Tetragonal La3GaO from first principles

The starting structure is a calculated one from the Alexandria database (agm003129953).

How was it computed?
We optimised the atoms and lattice with plane-wave r2SCAN in our DFT code, keeping the symmetry. For comparison we relaxed it with the hybrid HSE06 (our DFT code).

Computing times, on virtual CPUs of a shared AMD EPYC server
Method | k-points | One run
r2SCAN (our DFT code) | 11×11×5 | 42 s on 1 CPU
r2SCAN (VASP) | 11×11×5 | not given
SCAN+rVV10 (VASP) | 11×11×5 | not given
LAK (VASP) | 11×11×5 | not given
HSE06 (our DFT code) | 9×9×4 | 80 s on 4 CPUs
One run is the wall time to compute the 5-atom cell from scratch, at fixed geometry with those k-points, plus any analysis of its bands, orbitals and charges, which differs between methods.

The plasma energy is the unscreened one, from the bands' slopes on the Fermi surface, which was sampled on a fine grid of its own, and not on the k-mesh. It is not the plasmon's energy, which is shifted by transitions between bands. Among metals that have been measured, Drude fits to optical data mostly come within 10% of such values for simple and noble metals. They are up to about 40% lower for transition metals and their compounds, and lower still for strongly correlated ones. The mean over directions is a root mean square. The product ρλ of resistivity and mean free path follows from the Fermi surface alone, which was sampled on a fine grid of its own, and not on the k-mesh. It assumes one mean free path λ for all electrons, and gives neither ρ nor λ by itself. The smaller it is, the less resistivity a thin film's or wire's surfaces add. As a guide to real films it is rough: among metals that have been measured, fits to resistivity against thickness match it for some, and are larger for most, at times tenfold. The mean over directions is a harmonic one, and can be far from the value in any one direction: here the values in the basal plane and along c differ by a factor of up to 1.8. HSE06 tends to make a metal's bands too wide and its moments too large, so a GGA is often nearer to measurement.

What does the calculation predict?
Formation energy (eV/atom): r2SCAN gives −1.429, HSE06 gives −1.344
Volume per atom (Å³): r2SCAN gives 24.46, HSE06 gives 24.63
Drude plasma energy (mean over directions), in eV: r2SCAN gives 3.95
Resistivity times mean free path, ρλ (mean over directions), in 10⁻¹⁶ Ω m²: r2SCAN gives 13.7

It has no band gap in r2SCAN, and the states at the Fermi level are mainly La d. It has none in HSE06 either. LDA in the program GPAW has no result, as it didn't converge within the allowed steps.

What is known of its stability?
At 0 K, PBEsol in our DFT code finds an imaginary vibration in a supercell of 160 atoms, which may only come from too few k-points, though HSE06 finds no imaginary vibration at the zone centre.

Where are the atoms?
Tetragonal, P4/mmm (No. 123), with a = 3.803 Å, c = 8.455 Å
O 1c (1/2, 1/2, 0)
Ga 1b (0, 0, 1/2)
La 1a (0, 0, 0), 2h (1/2, 1/2, 0.287)